Relaxed structures: WVO4

In WVO4, the spins of the V atoms were started parallel, alternating in sign from one plane of V to the next, or absent. Indices refer to the conventional cell of the ordered crystal (P21/c). On the tetragonal axes of the simpler crystal in which V and W aren't told apart, (001) is of the type {101}. The atoms, the lattice and the sizes of the moments relaxed in each state.

WVO4 (P21/c), spins ferromagnetic, relaxed in vdW-DF-cx (SIESTA) (doubtful):
{"group": "P2_1/c", "cell": {"a": 5.503, "b": 4.753, "c": 5.525, "beta": 119.66}, "sites": [["O", "4e", 0.146, 0.7114, 0.8547], ["O", "4e", 0.3542, 0.2122, 0.1456], ["V", "2d", 0.5, 0, 0.5], ["W", "2a", 0, 0, 0]]}

WVO4 (P21/c), spins alternating (001) planes, relaxed in PBE (VASP):
{"group": "P2_1/c", "cell": {"a": 5.569, "b": 4.758, "c": 5.589, "beta": 117.51}, "sites": [["O", "4e", 0.1435, 0.2095, 0.3456], ["O", "4e", 0.3431, 0.7033, 0.6393], ["V", "2d", 0.5, 0, 0.5], ["W", "2a", 0, 0, 0]]}

WVO4 (P21/c), spins alternating (001) planes, relaxed in vdW-DF-cx (SIESTA):
{"group": "P2_1/c", "cell": {"a": 5.502, "b": 4.759, "c": 5.523, "beta": 119.82}, "sites": [["O", "4e", 0.1462, 0.2107, 0.3557], ["O", "4e", 0.3545, 0.712, 0.6455], ["V", "2d", 0.5, 0, 0.5], ["W", "2a", 0, 0, 0]]}

WVO4 (P21/c), no spin, relaxed in vdW-DF-cx (SIESTA):
{"group": "P2_1/c", "cell": {"a": 5.484, "b": 4.769, "c": 5.515, "beta": 120.07}, "sites": [["O", "4e", 0.1467, 0.7103, 0.2888], ["O", "4e", 0.3568, 0.2133, 0.211], ["V", "2b", 0.5, 0, 0], ["W", "2a", 0, 0, 0]]}
